Computed properties of InAsNi2O6 (R3)

This crystal was modelled from InSbNi2O6 (R3) by replacing Sb by As.

How was it computed?
We optimised the atoms and lattice with plane-wave PBEsol, keeping the symmetry. We then ran the hybrid HSEsol on the result. For comparison we relaxed it with the machine-learned potential CHGNet 0.3.0.

Computing times, on virtual CPUs of a shared Intel Xeon (Granite Rapids) server
Method | k-points | Work | Runs | Total CPU time
PBEsol | 8×8×8 | 5 cells of 10 atoms, relaxed, with phonons | 174 | 17 h
HSEsol | 4×4×4 | 5 cells of 10 atoms, fixed geometry | 5 | 48 min
CHGNet 0.3.0 | n/a | 5 cells of 10 atoms, relaxed, some with phonons and elastic constants | 247 | 3.9 min
This crystal was computed as one of a series. A total includes any relaxation, mostly from another method's geometry, and further runs for band edges, spin states, other properties or references, whose cells and meshes can differ.

Bulk InAsNi2O6 was computed with one antiparallel order, which can lower its symmetry. At its relaxed geometry under PBEsol, the parallel order ends about 125 meV per magnetic atom higher, and no other order was tried.

What does the calculation predict?
Property | Method and value
Band gap (eV) | PBEsol gives 0.23, HSEsol gives 2.52
Formation energy (eV/atom) | PBEsol gives −1.126
Volume per atom (Å³) | PBEsol gives 10.22, CHGNet 0.3.0 gives 10.74
Bulk modulus (GPa) | CHGNet 0.3.0 gives 133

What is known of its stability?
At 0 K, PBEsol finds no imaginary vibration at the zone centre.

Where are the atoms?
The crystal is trigonal (R3). Its primitive cell in POSCAR format:
InAsNi2O6
1.0
2.5392 -1.466 -4.5742
-2.5392 -1.466 -4.5742
0 2.932 -4.5742
O Ni In As
6 2 1 1
Direct
0.5716 0.9324 0.2224
0.2224 0.5716 0.9324
0.9324 0.2224 0.5716
0.3738 0.1269 0.6938
0.6938 0.3738 0.1269
0.1269 0.6938 0.3738
0.9967 0.9967 0.9967
0.5065 0.5065 0.5065
0.7932 0.7932 0.7932
0.3063 0.3063 0.3063

In has 6 O at 2.10 to 2.29 Å; Ni has 6 O at 1.98 to 2.07 Å; As has 6 O at 1.85 to 1.92 Å.